Relaxed structures: ZnSiN2

In strained ZnSiN2, one Zn atom in 7 was replaced by Li, Al or Ga. All runs used one cell of 28 atoms, in which the atoms and the lattice normal to the strained plane relaxed.

ZnSiN2 (R3m), under +0.8% of biaxial strain in the (0001) plane (on the ordered crystal's own axes), relaxed in PBE+D3(BJ) (VASP):
{"group": "R3m", "cell": {"a": 3.084, "c": 15.501}, "sites": [["N", "3a", 0, 0, 0.4484], ["N", "3a", 0, 0, 0.9291], ["Si", "3a", 0, 0, 0.5551], ["Zn", "3a", 0, 0, 0.0647]]}

Li substituting for Zn in ZnSiN2 (R3m), under +0.8% of biaxial strain in the (0001) plane (on the ordered crystal's own axes), 1 in 7, relaxed in PBE+D3(BJ) (VASP):
28
Lattice="-1.5417 4.4512 -5.1603 3.0839 3.5613 5.1603 4.6261 -0.8905 -5.1599" pbc="T T T"
N 2.825 3.7 -8.377
N 1.262 2.819 -6.081
N 4.369 2.874 -6.084
N 2.881 5.462 -6.084
Zn 2.845 1.97 -5.321
Zn 1.328 4.611 -5.323
Li 4.372 4.598 -5.28
N 2.827 1.928 -3.214
N 5.91 1.936 -3.217
N 1.297 4.597 -3.217
N 4.372 4.598 -3.181
Si 1.288 1.037 -2.594
Si 4.386 1.026 -2.574
Si -0.251 3.726 -2.575
Si 2.85 3.713 -2.597
Si 5.9 3.723 -2.597
Si 1.271 6.372 -2.575
Si 4.366 6.359 -2.597
N 1.288 1.037 -0.918
N 2.841 3.684 -0.921
N 5.928 3.729 -0.921
N 1.24 6.348 -0.924
Zn 1.256 2.845 -0.162
Zn 4.401 2.784 -0.161
Zn 7.447 2.777 -0.162
Zn 2.785 5.48 -0.161
N 4.374 2.82 1.946
N 2.83 5.486 1.946

Al substituting for Zn in ZnSiN2 (R3m), under +0.8% of biaxial strain in the (0001) plane (on the ordered crystal's own axes), 1 in 7, relaxed in PBE+D3(BJ) (VASP):
{"group": "R3", "cell": {"a": 8.159, "c": 15.368}, "sites": [["Al", "3a", 0, 0, 0.4483], ["N", "3a", 0, 0, 0.3184], ["N", "3a", 0, 0, 0.8283], ["N", "9b", 0.0435, 0.2368, 0.9758], ["N", "9b", 0.0451, 0.2257, 0.4935], ["N", "9b", 0.1427, 0.7131, 0.31], ["N", "9b", 0.1456, 0.7158, 0.8308], ["Si", "3a", 0, 0, 0.9365], ["Si", "9b", 0.0469, 0.236, 0.6033], ["Si", "9b", 0.1425, 0.7161, 0.9387], ["Zn", "9b", 0.0484, 0.238, 0.1122], ["Zn", "9b", 0.1415, 0.713, 0.4457]]}

Ga substituting for Zn in ZnSiN2 (R3m), under +0.8% of biaxial strain in the (0001) plane (on the ordered crystal's own axes), 1 in 7, relaxed in PBE+D3(BJ) (VASP):
28
Lattice="-1.5416 4.4513 -5.1482 3.0838 3.5612 5.1479 4.6262 -0.8904 -5.1477" pbc="T T T"
N 2.832 3.718 -8.343
N 1.289 2.811 -6.086
N 2.863 5.47 -6.05
N 4.372 2.855 -6.05
Zn 2.819 1.914 -5.285
Zn 1.274 4.589 -5.287
Ga 4.372 4.598 -5.337
N 4.372 4.598 -3.277
N 2.841 1.914 -3.187
N 5.922 1.92 -3.195
N 1.278 4.595 -3.195
Si 1.288 1.037 -2.58
Si 4.378 1.039 -2.589
Si -0.259 3.712 -2.589
Si 2.819 3.697 -2.595
Si 5.929 3.705 -2.595
Si 1.287 6.373 -2.589
Si 4.367 6.393 -2.595
N 1.288 1.037 -0.92
N 2.836 3.711 -0.938
N 5.908 3.711 -0.938
N 1.256 6.36 -0.902
Zn 1.304 2.809 -0.139
Zn 4.366 2.833 -0.137
Zn 7.455 2.835 -0.139
Zn 2.847 5.486 -0.137
N 4.354 2.815 1.961
N 2.836 5.505 1.961
